Computed properties of C2N2O6Se2 (C2/c)

This crystal was built from C2N2O6S2 (C2/c) by replacing S by Se.

Method
VASP relaxed the cell in HSE06+D3, with PBE PAW potentials (C, N, O, Se), a 520 eV cutoff, Gaussian smearing of 0.02 eV, 25% exact exchange screened at 0.2 1/Å, and energies, forces and stresses corrected to twice the k-points along each axis by r2SCAN's change. A copy was also relaxed with r2SCAN+D3(BJ) (our DFT code).

Computing times, on virtual CPUs of a shared AMD EPYC server
Method | k-points | One run
HSE06+D3 (VASP) | 3×3×1 | not given
r2SCAN+D3(BJ) (our DFT code) | 5×5×2 | 90 s on 1 CPU
r2SCAN+D3(BJ)-ATM (our DFT code) | 5×5×2 | 64 s on 1 CPU
One run is the wall time to compute the 24-atom cell from scratch, at fixed geometry with those k-points, plus any analysis of its bands, orbitals and charges, which differs between methods. Semilocal runs correct the energies, forces and stresses of HSE06+D3 (VASP) for a coarse k-mesh, and a single run's time leaves them out.

The formation energy's elemental references include diamond-cubic C. HSE06+D3 (VASP): In tests on layered crystals, this functional mostly had a layer's own lattice within 1%, but put the layers 2 to 3% too far apart. The HSE06+D3 k-mesh is coarse, which can put its gap about 0.1 eV off.

Structure
data_C2N2O6Se2
_symmetry_space_group_name_H-M 'C2/c'
_symmetry_Int_Tables_number 15
_cell_length_a 7.091
_cell_length_b 8.164
_cell_length_c 12.152
_cell_angle_alpha 90
_cell_angle_beta 97
_cell_angle_gamma 90
loop_
_atom_site_label
_atom_site_fract_x
_atom_site_fract_y
_atom_site_fract_z
C1 0.0683 0.0576 0.4757
N1 0.2414 0.0666 0.5194
O1 0.0085 0.1395 0.1099
O2 0.3934 0.2268 0.115
O3 0.2128 0.4823 0.2478
Se1 0.2662 0.0727 0.1359

Properties
Band gap (eV): HSE06+D3 gives 4.97, r2SCAN+D3(BJ) gives 3.47
Formation energy (eV/atom): r2SCAN+D3(BJ) gives −0.183
Volume per atom (Å³): HSE06+D3 gives 14.55, r2SCAN+D3(BJ) gives 13.85
Harmonic-mean electron mass (m_e): r2SCAN+D3(BJ) gives 0.897

In HSE06+D3 the gap is indirect. Local-orbital LDA in the program GPAW disagrees on the harmonic-mean electron mass, giving 1.400 m_e. The machine-learned potential MACE-MPA-0+D3(BJ) disagrees on the volume per atom, giving 16.24 Å³. The hybrid MN15 in the program VASP has no result, as it failed a test of convergence.

Stability
At 0 K, rVV10 in our DFT code finds no imaginary vibration at the zone centre, though the machine-learned potential MACE-MPA-0+D3(BJ) finds almost no stiffness against one strain.